Computed properties of InAgTeSe (P2/m)

This crystal was built from YAgSe2 (P-3m1) by replacing 50% of the Se by Te in an ordered pattern, then replacing Y by In.

r2SCAN: meta-GGA DFT (VASP), gave the structure
PBEsol: plane-wave DFT (VASP), relaxed for itself
PET-MAD-S 1.6: machine-learned potential, relaxed for itself

Computing times, on virtual CPUs of a shared AMD EPYC server
Method | k-points | One run
r2SCAN (VASP) | 6×9×6 | 3.6 min on 8 CPUs
PBEsol (VASP) | 6×9×6 | 2.6 min on 4 CPUs
PET-MAD-S 1.6 | n/a | under 1 s on 1 CPU
One run is the wall time to compute the 8-atom cell from scratch, at fixed geometry with those k-points, plus any analysis of its bands, orbitals and charges, which differs between methods.

A machine-learned potential finds that this structure, once disturbed, distorts and gains at least 43 meV per atom. The density of states is a broadened average over interpolated bands, and can be 20% or more from the value at the Fermi level itself.

Property | r2SCAN | PBEsol | PET-MAD-S 1.6
Formation energy (eV/atom) | −0.302 | −0.181 | −0.316
Volume per atom (Å³) | 25.91 | 24.48 | 25.74
Bulk modulus (GPa) | n/a | n/a | 45
Density of states at E_F (states/eV per atom) | 0.08 | 0.24 | n/a

It has no band gap in r2SCAN.

At 0 K, PET-MAD-S 1.6 finds it unstable, with imaginary vibration at the zone centre (down to 26i cm⁻¹).

The crystal is monoclinic (P2/m). Its primitive cell in fractional coordinates:
a, b, c = 7.117, 4.166, 7.009 Å; α, β, γ = 90°, 94.19°, 90°
Se 0.7092 0 0.6843
Se 0.2908 0 0.3157
Te 0.7621 0.5 0.1743
Te 0.2379 0.5 0.8257
In 0.5 0 0
In 0.5 0.5 0.5
Ag 0 0 0
Ag 0 0.5 0.5